Relaxed structures: Mg3In2O6

In Mg3In2O6, one In atom in 6 (5-fold site) was replaced by Zn or Pb. All runs used one cell of 33 atoms, in which the atoms and the lattice relaxed.

Zn substituting for In (5-fold site) in Mg3In2O6 (R3m), 1 in 6, spin-polarized, relaxed in r2SCAN:
33
Lattice="-0.0003 5.8263 -0.0008 5.0454 2.9129 -0.0016 -1.6785 -0.9691 -13.9266" pbc="T T T"
In 1.685 4.857 -13.891
In 0.004 1.944 -13.847
In 3.368 1.945 -13.847
O 1.686 2.928 -12.83
O 0.014 5.823 -12.83
O 3.357 5.823 -12.84
Mg 3.365 5.827 -10.865
Mg 1.686 2.919 -10.849
Mg 0.007 5.827 -10.849
O 0.002 1.945 -10.355
O 3.367 7.768 -10.357
O 1.689 4.859 -10.343
Mg 0.033 1.924 -8.356
Mg 3.365 1.98 -8.357
Mg 1.651 4.838 -8.346
O 3.365 5.827 -8.307
O 0 0.001 -7.988
O 1.683 2.913 -7.989
O -0.152 2.03 -6.047
O 1.832 4.942 -6.048
O 3.364 7.593 -6.049
In -0.001 0.001 -5.794
In 1.682 2.912 -5.795
Zn 3.363 5.826 -5.32
O 0 0 -3.628
O 1.682 2.913 -3.628
O 3.364 5.826 -3.4
Mg 0.014 1.934 -2.961
Mg 3.364 1.958 -2.962
Mg 1.669 4.848 -2.962
O 0.021 1.929 -1.024
O 3.362 1.967 -1.025
O 1.663 4.845 -1.025

Zn substituting for In (5-fold site) in Mg3In2O6 (R3m), 1 in 6, spin-polarized, relaxed in PBEsol:
33
Lattice="-0.0004 5.841 -0.0011 5.0579 2.9202 -0.0023 -1.6814 -0.9707 -13.8817" pbc="T T T"
In 0.002 1.952 -13.796
In 1.694 4.872 -13.84
In 3.377 7.788 -13.798
O 1.692 2.936 -12.79
O 0.016 5.838 -12.79
O 3.367 5.838 -12.784
Mg 1.691 2.926 -10.806
Mg 0.007 5.843 -10.806
Mg 3.375 5.843 -10.782
O 0.016 1.944 -10.338
O 3.377 1.962 -10.339
O 1.682 4.865 -10.328
Mg 0.012 1.942 -8.32
Mg 3.374 1.96 -8.321
Mg 1.677 4.862 -8.31
O 3.373 5.841 -8.347
O 0.001 0.001 -7.971
O 1.687 2.92 -7.972
O -0.153 2.036 -6.027
O 1.838 4.955 -6.027
O 3.372 7.611 -6.029
In 0 0.001 -5.778
In 1.686 2.92 -5.779
Zn 3.372 5.841 -5.309
O 0.001 0 -3.613
O 1.686 2.921 -3.614
O 3.373 5.841 -3.387
Mg 0.014 1.939 -2.958
Mg 3.372 1.963 -2.959
Mg 1.674 4.86 -2.959
O 0.02 1.934 -1.013
O 3.371 1.971 -1.014
O 1.668 4.857 -1.015

Pb substituting for In (5-fold site) in Mg3In2O6 (R3m), 1 in 6, spin-polarized, relaxed in r2SCAN (doubtful: the cells may differ in a second way, such as a distortion that only some of them made, so their differences needn't come from the stated change):
33
Lattice="0.002 5.9475 0.0134 5.1537 2.9755 0.0269 -1.7717 -1.0229 -13.9446" pbc="T T T"
In -1.768 -1.009 -13.934
In -0.039 1.948 -13.92
O -0.029 -0.017 -12.923
O 1.689 2.958 -12.909
O 3.366 5.908 -12.888
Mg 1.671 2.955 -10.953
Mg -0.038 5.916 -10.953
Mg 3.373 5.911 -10.927
O -0.046 1.955 -10.455
O 3.389 1.957 -10.442
O 1.656 4.92 -10.328
Mg -0.046 1.948 -8.514
Mg 3.382 1.961 -8.501
Mg 1.637 4.909 -8.357
O 3.463 5.963 -7.966
O -0.183 0.049 -7.931
O 1.67 2.791 -7.918
O 1.545 4.856 -6.293
In -0.012 0.012 -5.732
In 1.723 2.958 -5.719
Pb 3.331 5.888 -5.648
O 0.031 1.974 -5.377
O 3.444 2.014 -5.363
O 1.743 3.086 -3.535
O 0.111 5.912 -3.535
O 3.393 5.923 -3.389
Mg 0.057 1.981 -3.05
Mg 3.463 2.033 -3.036
Mg 1.711 4.952 -2.856
O 0.034 1.987 -1.076
O 3.456 2.01 -1.063
O 1.724 4.96 -0.948
In 3.464 5.964 -0.007

Pb substituting for In (5-fold site) in Mg3In2O6 (R3m), 1 in 6, spin-polarized, relaxed in PBEsol (doubtful):
33
Lattice="0.0001 5.982 0.0001 5.1807 2.9911 0.0002 -1.7272 -0.9972 -13.835" pbc="T T T"
In 0 1.993 -13.724
In 3.453 1.995 -13.723
In 1.726 4.984 -13.745
O 1.727 2.997 -12.77
O 0.005 5.979 -12.77
O 3.448 5.979 -12.775
Mg 1.727 2.993 -10.776
Mg 0.002 5.981 -10.776
Mg 3.452 5.981 -10.785
O -0.004 1.996 -10.332
O 1.73 4.987 -10.327
O 3.454 7.972 -10.332
Mg 0.02 1.982 -8.359
Mg 3.454 2.018 -8.359
Mg 1.706 4.973 -8.355
O -0.001 0.001 -7.959
O 1.727 2.99 -7.959
O 3.454 5.982 -7.954
O 0.055 1.962 -5.996
O 3.454 2.058 -5.996
O 1.671 4.953 -6.001
In 0 0 -5.71
In 1.727 2.991 -5.71
Pb 3.453 5.982 -5.683
O 0 0 -3.55
O 1.727 2.992 -3.55
O 3.454 5.982 -3.426
Mg 0.025 1.979 -2.898
Mg 3.454 2.023 -2.898
Mg 1.702 4.971 -2.897
O 0.01 1.987 -0.975
O 3.453 2.006 -0.975
O 1.717 4.98 -0.975
